Crystal record: Ti3Pt3Ge2Sn (I-4m2)

Ti3Pt3Ge2Sn was built from Ti3Pt3Ge2Si (I-4m2; itself made from TiPtGe by substitution) by replacing Si by Sn.

Method
Our DFT code relaxed the cell in r2SCAN, with our DFT code's soft PAW datasets, plane waves to 500 eV, Gaussian smearing of 0.02 eV. That geometry also served for the hybrid HSE06 (our DFT code). A copy was also relaxed with PBEsol (our DFT code) and the machine-learned potential PET-OMAD-S.

Computing times, on virtual CPUs of a shared AMD EPYC server
Method | k-points | One run
r2SCAN (our DFT code) | 6×6×6 | 67 s on 1 CPU
PBEsol (our DFT code) | 6×6×6 | 46 s on 1 CPU
mBJ (VASP) | 6×6×6 | not given
TASK (VASP) | 6×6×6 | not given
HSE06 (our DFT code) | 4×4×4 | 58 s on 2 CPUs
HSEsol (our DFT code) | 4×4×4 | 57 s on 2 CPUs
PET-OMAD-S | n/a | under 1 s on 1 CPU
One run is the wall time to compute the 9-atom cell from scratch, at fixed geometry with those k-points, plus any analysis of its bands, orbitals and charges, which differs between methods.

Spin-orbit coupling is left out of the properties listed below, though the crystal holds Pt.

Properties
Property | r2SCAN | HSE06 | PBEsol | PET-OMAD-S
Band gap (eV) | 1.02 | 1.45 | 0.85 | n/a
Formation energy (eV/atom) | −0.954 | n/a | −0.873 | −0.873
Volume per atom (Å³) | 18.27 | n/a | 18.00 | 17.97
Bulk modulus (GPa) | n/a | n/a | 161 | 151
Harmonic-mean hole mass (m_e) | 0.64 | n/a | 0.67 | n/a
Shear modulus (GPa) | n/a | n/a | 63 | 59
Debye temperature from elasticity (K) | n/a | n/a | 317 | 308
Highest TO phonon at Γ (cm⁻¹) | 287 | n/a | 285 | 276

In r2SCAN the gap is indirect; the valence edge is mainly Ti d; the conduction edge is mainly Ti d.

Stability
At 0 K, r2SCAN finds no imaginary vibration at the zone centre.

Structure
{"space_group": "I-4m2 (No. 119)", "abc_angstrom": [4.266, 4.266, 18.073], "angles": [90, 90, 90], "sites": [["Sn", "2a", 0, 0, 0], ["Ti", "4e", 0, 0, 0.1706], ["Ti", "2b", 0, 0, 0.5], ["Ge", "4e", 0, 0, 0.3327], ["Pt", "4f", 0, 0.5, 0.0885], ["Pt", "2d", 0.5, 0, 0.25]]}